LiYAuGa (F-43m)

This crystal was derived from LiYAuAl (F-43m) by replacing Al by Ga.

How was it computed?
Structure relaxed by r2SCAN in the program VASP. Relaxed separately: PBEsol (Quantum ESPRESSO).

Computing times, on virtual CPUs of a shared Intel Xeon server
Method | k-points | One run
r2SCAN (VASP) | 8×8×8 | not given
PBEsol (Quantum ESPRESSO) | 8×8×8 | 99 s on 1 CPU
MS2 (GPAW) | 8×8×8 | not given
MS-B86bl (VASP) | 8×8×8 | not given
HSE06 (VASP) | 4×4×4 | not given
M06-SX (VASP) | 4×4×4 | not given
RPA@r2SCAN (VASP) | n/a | not given
One run is the wall time to compute the 4-atom cell from scratch, at fixed geometry with those k-points, plus any analysis of its bands, orbitals and charges, which differs between methods. The RPA's time for a cell covers about twenty starts of its program, on the primitive cell and several k-meshes, which count as one run.

A mobility here is the drift mobility that phonons alone allow, with no impurities, defects or alloy disorder; a Hall mobility can be 0.6 to 2 times that. It is from the Boltzmann equation at the r2SCAN geometry, with bands fitted to a separate HSE06 run and spin–orbit coupling added. The phonons and couplings are PBEsol's, as the program for them takes no meta-GGA. The phonons are adjusted to match the speeds of sound and zone-centre vibrations of r2SCAN (VASP), and PBEsol's permittivity is lowered by a rule tuned to measured ones. In tests with r2SCAN the mobility was 0.7 to 1.2 times the highest measured one for the purest crystals (Si, Ge, GaAs and InP). Across 33 crystals this ratio was typically 1.3, as it was with PBEsol, and between 0.8 and 5 in four cases out of five. A change of under about 10% can be numerical.

Where are the atoms?
Cubic, F-43m (No. 216), with a = 6.631 Å
Li 4a (0, 0, 0)
Ga 4d (1/4, 1/4, 3/4)
Y 4c (1/4, 1/4, 1/4)
Au 4b (0, 0, 1/2)

What does the calculation predict?
Property | Method and value
Band gap (eV) | r2SCAN gives 0.38, PBEsol gives 0.32
Formation energy (eV/atom) | r2SCAN gives −0.695, PBEsol gives −0.659
Volume per atom (Å³) | r2SCAN gives 18.22, PBEsol gives 17.77
Electron mobility at 300 K (mean over directions), in cm²/(V s) | r2SCAN gives 123

In r2SCAN the gap is indirect; the valence edge is mainly Y d and Au p; the conduction edge is mainly Y d and Au d.

What is known of its stability?
At 0 K, r2SCAN finds no imaginary vibration at the zone centre, though the machine-learned potential MACE-MPA-0 finds a vibration that is very soft or unstable. The RPA's numerical error is about 5 meV per atom in a crystal with a clear gap and 15 in one without, or at times three times that, so it doesn't resolve smaller differences. In RPA@r2SCAN (VASP), at the r2SCAN geometry, this crystal's formation energy from the elements is −0.636 eV/atom.